Relaxed structures: NaSi6

In NaSi6, a fraction x of the Si atoms was replaced by Ge. Every composition used one cell of 14 atoms with 12 of these sites, and the atoms and the lattice relaxed.

NaSi6 (Cmcm), relaxed in PBEsol (our DFT code):
{"group": "Cmcm", "cell": {"a": 4.129, "b": 10.504, "c": 12.166}, "sites": [["Na", "4c", 0, 0.2171, 0.75], ["Si", "8f", 0, 0.0652, 0.153], ["Si", "8f", 0, 0.2553, 0.0481], ["Si", "8f", 0, 0.4735, 0.0953]]}

NaSi6 (Cmcm), relaxed in LDA (GPAW):
{"group": "Cmcm", "cell": {"a": 4.084, "b": 10.476, "c": 12.133}, "sites": [["Na", "4c", 0, 0.2153, 0.75], ["Si", "8f", 0, 0.0659, 0.1534], ["Si", "8f", 0, 0.2555, 0.0488], ["Si", "8f", 0, 0.4731, 0.0952]]}

NaSi6 (Cmcm), relaxed in r2SCAN (our DFT code):
{"group": "Cmcm", "cell": {"a": 4.12, "b": 10.543, "c": 12.265}, "sites": [["Na", "4c", 0, 0.2153, 0.75], ["Si", "8f", 0, 0.0658, 0.1535], ["Si", "8f", 0, 0.2554, 0.0486], ["Si", "8f", 0, 0.4733, 0.0945]]}

NaSi6 (Cmcm), relaxed in HSE03 (our DFT code):
{"group": "Cmcm", "cell": {"a": 4.128, "b": 10.521, "c": 12.242}, "sites": [["Na", "4c", 0, 0.2159, 0.75], ["Si", "8f", 0, 0.0657, 0.1533], ["Si", "8f", 0, 0.2554, 0.0482], ["Si", "8f", 0, 0.4736, 0.0946]]}

NaSi6 (Cmcm), relaxed in HSE06 (our DFT code):
{"group": "Cmcm", "cell": {"a": 4.128, "b": 10.509, "c": 12.228}, "sites": [["Na", "4c", 0, 0.2161, 0.75], ["Si", "8f", 0, 0.0656, 0.1532], ["Si", "8f", 0, 0.2554, 0.0482], ["Si", "8f", 0, 0.4737, 0.0946]]}

NaSi5Ge (Cmc21), relaxed in r2SCAN (our DFT code):
{"group": "Cmc2_1", "cell": {"a": 4.157, "b": 10.593, "c": 12.385}, "sites": [["Ge", "4a", 0, 0.065, 0.3449], ["Na", "4a", 0, 0.216, 0.7501], ["Si", "4a", 0, 0.066, 0.1495], ["Si", "4a", 0, 0.2551, 0.4549], ["Si", "4a", 0, 0.2567, 0.0488], ["Si", "4a", 0, 0.4701, 0.4078], ["Si", "4a", 0, 0.4744, 0.094]]}

NaSi3Ge3 (Cmc21), relaxed in LDA (GPAW):
{"group": "Cmc2_1", "cell": {"a": 4.183, "b": 10.737, "c": 12.36}, "sites": [["Ge", "4a", 0, 0.0667, 0.3478], ["Ge", "4a", 0, 0.2517, 0.048], ["Ge", "4a", 0, 0.4741, 0.0968], ["Na", "4a", 0, 0.215, 0.7481], ["Si", "4a", 0, 0.0647, 0.1545], ["Si", "4a", 0, 0.2593, 0.4494], ["Si", "4a", 0, 0.4721, 0.4054]]}

NaSi3Ge3 (Cmc21), relaxed in r2SCAN (our DFT code):
{"group": "Cmc2_1", "cell": {"a": 4.223, "b": 10.798, "c": 12.483}, "sites": [["Ge", "4a", 0, 0.0666, 0.3475], ["Ge", "4a", 0, 0.2515, 0.0478], ["Ge", "4a", 0, 0.4747, 0.0963], ["Na", "4a", 0, 0.215, 0.7478], ["Si", "4a", 0, 0.0647, 0.1544], ["Si", "4a", 0, 0.259, 0.45], ["Si", "4a", 0, 0.4724, 0.4063]]}

NaSi3Ge3 (Cmc21), relaxed in HSE03 (our DFT code):
{"group": "Cmc2_1", "cell": {"a": 4.239, "b": 10.788, "c": 12.489}, "sites": [["Ge", "4a", 0, 0.0664, 0.3478], ["Ge", "4a", 0, 0.2514, 0.0474], ["Ge", "4a", 0, 0.4751, 0.0961], ["Na", "4a", 0, 0.2162, 0.7481], ["Si", "4a", 0, 0.0644, 0.1542], ["Si", "4a", 0, 0.2591, 0.4503], ["Si", "4a", 0, 0.4726, 0.406]]}

NaSi3Ge3 (Cmc21), relaxed in HSE06 (our DFT code):
{"group": "Cmc2_1", "cell": {"a": 4.241, "b": 10.762, "c": 12.463}, "sites": [["Ge", "4a", 0, 0.0662, 0.3479], ["Ge", "4a", 0, 0.2514, 0.0473], ["Ge", "4a", 0, 0.4751, 0.0963], ["Na", "4a", 0, 0.2167, 0.7481], ["Si", "4a", 0, 0.0641, 0.1541], ["Si", "4a", 0, 0.259, 0.4504], ["Si", "4a", 0, 0.4727, 0.4059]]}

NaSiGe5 (Cmc21), relaxed in r2SCAN (our DFT code):
{"group": "Cmc2_1", "cell": {"a": 4.306, "b": 10.971, "c": 12.709}, "sites": [["Ge", "4a", 0, 0.0671, 0.3453], ["Ge", "4a", 0, 0.068, 0.1505], ["Ge", "4a", 0, 0.2549, 0.4549], ["Ge", "4a", 0, 0.4694, 0.095], ["Ge", "4a", 0, 0.4737, 0.4046], ["Na", "4a", 0, 0.2129, 0.7516], ["Si", "4a", 0, 0.2546, 0.048]]}

NaGe6 (Cmcm), relaxed in HSE03 (our DFT code):
{"group": "Cmcm", "cell": {"a": 4.092, "b": 11.749, "c": 13.09}, "sites": [["Ge", "8f", 0, 0.0735, 0.1556], ["Ge", "8f", 0, 0.2584, 0.0556], ["Ge", "8f", 0, 0.4733, 0.0929], ["Na", "4c", 0, 0.1993, 0.75]]}

NaGe6 (Cmcm), relaxed in HSE06 (our DFT code):
{"group": "Cmcm", "cell": {"a": 4.083, "b": 11.744, "c": 13.058}, "sites": [["Ge", "8f", 0, 0.0737, 0.1555], ["Ge", "8f", 0, 0.2584, 0.0557], ["Ge", "8f", 0, 0.4734, 0.0929], ["Na", "4c", 0, 0.1989, 0.75]]}

NaGe6 (Cmcm), relaxed in LDA (CP2K):
{"group": "Cmcm", "cell": {"a": 4.031, "b": 11.475, "c": 12.863}, "sites": [["Ge", "8f", 0, 0.072, 0.1557], ["Ge", "8f", 0, 0.2577, 0.0554], ["Ge", "8f", 0, 0.4722, 0.0932], ["Na", "4c", 0, 0.2044, 0.75]]}
